Relaxed structures: NaBr

Films of NaBr with (001) faces were cut to different thicknesses. Each has the bulk's composition, and bare surfaces. The in-plane lattice was held at the bulk's, and all atoms relaxed.

The (001) surface of NaBr (Fm-3m), 6.0 Å film, relaxed in PBE (VASP) (doubtful):
4
Lattice="4.2582 0 0 0 4.2582 0 0 0 16.0181" pbc="T T F"
Br 0 0 6.421
Na 2.129 2.129 6.643
Na 0 0 9.375
Br 2.129 2.129 9.598

The (001) surface of NaBr (Fm-3m), 9.1 Å film, relaxed in PBE (VASP):
6
Lattice="4.2582 0 0 0 4.2582 0 0 0 19.0362" pbc="T T F"
Br 0 0 6.449
Na 2.129 2.129 6.579
Na 0 0 9.518
Br 2.129 2.129 9.518
Na 2.129 2.129 12.457
Br 0 0 12.587

The (001) surface of NaBr (Fm-3m), 12.1 Å film, relaxed in PBE (VASP):
8
Lattice="4.2582 0 0 0 4.2582 0 0 0 22.0543" pbc="T T F"
Br 0 0 6.441
Na 2.129 2.129 6.597
Na 0 0 9.473
Br 2.129 2.129 9.542
Br 0 0 12.512
Na 2.129 2.129 12.581
Na 0 0 15.457
Br 2.129 2.129 15.613

The (001) surface of NaBr (Fm-3m), 15.1 Å film, relaxed in PBE (VASP):
10
Lattice="4.2582 0 0 0 4.2582 0 0 0 25.0724" pbc="T T F"
Br 0 0 6.446
Na 2.129 2.129 6.594
Na 0 0 9.485
Br 2.129 2.129 9.533
Br 0 0 12.536
Na 2.129 2.129 12.536
Br 2.129 2.129 15.54
Na 0 0 15.588
Na 2.129 2.129 18.478
Br 0 0 18.627
